Crystal record: Ba6STe5 (C2/m)

Ba6STe5 was built from Ba6SSe5 (C2/m) by replacing Se by Te.

r2SCAN: meta-GGA DFT (our DFT code), gave the structure
HSE06: hybrid DFT (VASP), at the r2SCAN geometry
PBEsol: plane-wave DFT (our DFT code), relaxed for itself

Computing times, on virtual CPUs of a shared AMD EPYC server
Method | k-points | One run
r2SCAN (our DFT code) | 4×4×3 | 96 s on 1 CPU
PBEsol (our DFT code) | 4×4×3 | 64 s on 1 CPU
r2SCAN+D3(BJ) (our DFT code) | 4×4×3 | 41 s on 2 CPUs
HISS (our DFT code) | 2×2×2 | 47 s on 2 CPUs
HSE06 (VASP) | 2×2×2 | not given
One run is the wall time to compute the 12-atom cell from scratch, at fixed geometry with those k-points, plus any analysis of its bands, orbitals and charges, which differs between methods.

Spin-orbit coupling is left out of the properties listed below, though the crystal holds Te. The formation energy's elemental references include the S8 molecule.

Property | r2SCAN | HSE06 | PBEsol
Band gap (eV) | 2.01 | 2.38 | 1.47
Formation energy (eV/atom) | −2.154 | n/a | −1.835
Volume per atom (Å³) | 42.13 | n/a | 40.02
Mean static permittivity | 12.6 | n/a | 14.0
Bulk modulus (GPa) | n/a | n/a | 34
Harmonic-mean hole mass (m_e) | 0.46 | n/a | 0.40

In r2SCAN the gap is indirect; the valence edge is mainly Te p; the conduction edge is mainly Ba d.

At 0 K, r2SCAN finds no imaginary vibration at the zone centre.

The crystal is monoclinic (C2/m). Its primitive cell in POSCAR format:
Ba6STe5
1.0
4.2647 -7.3828 -0.0016
4.2647 7.3828 -0.0016
-2.8445 0 8.03
S Te Ba
1 5 6
Direct
0.5 0.5 0.5
0 0 0
0.67 0.33 0
0.33 0.67 0
0.8337 0.1663 0.5
0.1663 0.8337 0.5
0.2628 0.2628 0.7416
0.7372 0.7372 0.2584
0.8993 0.5807 0.7421
0.1007 0.4193 0.2579
0.4193 0.1007 0.2579
0.5807 0.8993 0.7421

Ba has 1 S at 3.33 to 3.34 and 5 Te at 3.47 to 3.63 Å.